Computed properties of SnSi6C7 (R3)

The starting structure is that of SiC (F-43m), with 1/7 of the Si replaced by Sn in one ordered arrangement.

Method
r2SCAN: meta-GGA DFT (our DFT code), gave the structure
PBEsol: plane-wave DFT (our DFT code), relaxed for itself
PET-OMat-S: machine-learned potential, relaxed for itself
LAK: meta-GGA DFT (VASP), relaxed for itself

Computing times, on virtual CPUs of a shared AMD EPYC server
Method | k-points | One run
r2SCAN (our DFT code) | 5×5×5 | 32 s on 1 CPU
r2SCAN (GPAW) | 5×5×5 | not given
PBEsol (our DFT code) | 5×5×5 | 21 s on 1 CPU
HLE17 (VASP) | 5×5×5 | not given
LAK (VASP) | 5×5×5 | not given
HSE06 (VASP) | 3×3×3 | not given
PET-OMat-S | n/a | under 1 s on 1 CPU
One run is the wall time to compute the 14-atom cell from scratch, at fixed geometry with those k-points, plus any analysis of its bands, orbitals and charges, which differs between methods. Semilocal runs correct the energies, forces and stresses of HSE06 (VASP) for a coarse k-mesh, and a single run's time leaves them out.

The formation energy's elemental references include diamond-cubic C. The hardness isn't simulated, but is estimated as 0.151 times the shear modulus, by Teter's empirical rule. In tests on known covalent crystals, that was typically within 20% of the measured hardness, and at times 50% off. It leaves out the hardening of real samples by alloying, dopants and other defects.

Structure
Trigonal, R3 (No. 146, hexagonal axes), with a = 8.322 Å, c = 7.711 Å
C 9b (0.2386, 0.1940, 0.051), 9b (0.0701, 0.4593, 0.036), 3a (0, 0, 0.740)
Si 9b (0.0442, 0.2382, 0.126), 9b (0.6216, 0.0976, 0.136)
Sn 3a (0, 0, 0.464)

Si has 4 C at 1.87 to 1.92 Å; Sn has 4 C at 2.13 Å.

Properties
Formation energy (eV/atom): r2SCAN gives −0.168, PBEsol gives −0.096, PET-OMat-S gives −0.089, LAK gives −0.108
Bulk modulus (GPa): PBEsol gives 207, PET-OMat-S gives 192
Vickers hardness estimate (GPa): PBEsol gives 25.1, PET-OMat-S gives 24.4
Shear modulus (GPa): PBEsol gives 166, PET-OMat-S gives 162

Stability
At 0 K, PBEsol finds no imaginary vibration at the zone centre.